K2AuGaI6 (P4/mmm)

This crystal was derived from Cs2AuInI6 (P4/mmm; itself made from CsPbI3 by substitution) by replacing Cs by K, then replacing In by Ga.

PBE: plane-wave DFT (Quantum ESPRESSO), gave the structure
SevenNet-0: machine-learned potential, relaxed for itself

Computing times, on virtual CPUs of a shared server
Method | k-points | One run
PBE (Quantum ESPRESSO) | 5×5×3 | 1.7 min on 8 CPUs
SevenNet-0 | n/a | under 1 s on 1 CPU
One run is the wall time to compute the 10-atom cell from scratch, at fixed geometry with those k-points, plus any analysis of its bands, orbitals and charges, which differs between methods.

A machine-learned potential finds that this structure, once disturbed, distorts and gains at least 137 meV per atom. The density of states is a broadened average over interpolated bands, and can be 20% or more from the value at the Fermi level itself. The orbitals' densities at the program's own Fermi level add up to more than the PBE density of states. Two such values in three are over 10% too low, and some by half. The formation energy's elemental references include the I2 molecule.

The crystal is tetragonal (P4/mmm). Its primitive cell in POSCAR format:
K2AuGaI6
1.0
5.8237 0 0
0 5.8237 0
0 0 11.6077
Ga I K Au
1 6 2 1
Direct
0 0 0
0 0.5 0
0.5 0 0
0 0 0.2392
0 0.5 0.5
0.5 0 0.5
0 0 0.7608
0.5 0.5 0.2589
0.5 0.5 0.7411
0 0 0.5

Method | Formation energy (eV/atom) | Volume per atom (Å³) | Density of states at E_F (states/eV per atom)
PBE | −0.820 | 39.37 | 0.13
SevenNet-0 | −0.842 | 39.56 | n/a

It has no band gap in PBE.

At 0 K, SevenNet-0 finds it unstable, with imaginary vibration at the zone centre (down to 37i cm⁻¹).